Relaxed structures: MnZnO3

In MnZnO3, one Mn atom in 8 was replaced by La, Pr or Nd. All runs used one cell of 40 atoms, in which the atoms and the lattice relaxed.

La substituting for Mn in MnZnO3 (R32), 1 in 8, spin-polarized, relaxed in PBEsol:
{"group": "R3", "cell": {"a": 10.232, "c": 13.224}, "sites": [["La", "3a", 0, 0, 0.8472], ["Mn", "3a", 0, 0, 0.0936], ["Mn", "9b", 0.0022, 0.492, 0.9001], ["Mn", "9b", 0.0149, 0.519, 0.1028], ["O", "9b", 0.0093, 0.3625, 0.18], ["O", "9b", 0.0119, 0.6395, 0.9951], ["O", "9b", 0.0175, 0.7877, 0.8315], ["O", "9b", 0.0199, 0.1951, 0.335], ["O", "9b", 0.0431, 0.8678, 0.1646], ["O", "9b", 0.153, 0.0207, 0.0036], ["O", "9b", 0.1701, 0.1556, 0.4995], ["O", "9b", 0.182, 0.4802, 0.3484], ["Zn", "3a", 0, 0, 0.3706], ["Zn", "3a", 0, 0, 0.5942], ["Zn", "9b", 0.0104, 0.509, 0.3803], ["Zn", "9b", 0.016, 0.5052, 0.6239]]}

Pr substituting for Mn in MnZnO3 (R32), 1 in 8, spin-polarized, relaxed in PBEsol:
{"group": "R3", "cell": {"a": 10.147, "c": 13.343}, "sites": [["Mn", "3a", 0, 0, 0.1029], ["Mn", "9b", 0.0105, 0.5099, 0.0986], ["Mn", "9b", 0.1635, 0.3335, 0.2332], ["O", "9b", 0.0048, 0.3484, 0.1722], ["O", "9b", 0.0049, 0.6404, 0.9965], ["O", "9b", 0.0081, 0.8021, 0.8298], ["O", "9b", 0.0151, 0.8478, 0.1688], ["O", "9b", 0.025, 0.1935, 0.3328], ["O", "9b", 0.1484, 0.0045, 0.0075], ["O", "9b", 0.1684, 0.1611, 0.4983], ["O", "9b", 0.1739, 0.4755, 0.3394], ["Pr", "3a", 0, 0, 0.8802], ["Zn", "3a", 0, 0, 0.3852], ["Zn", "3a", 0, 0, 0.6014], ["Zn", "9b", 0.0043, 0.5032, 0.3872], ["Zn", "9b", 0.1656, 0.3337, 0.9459]]}
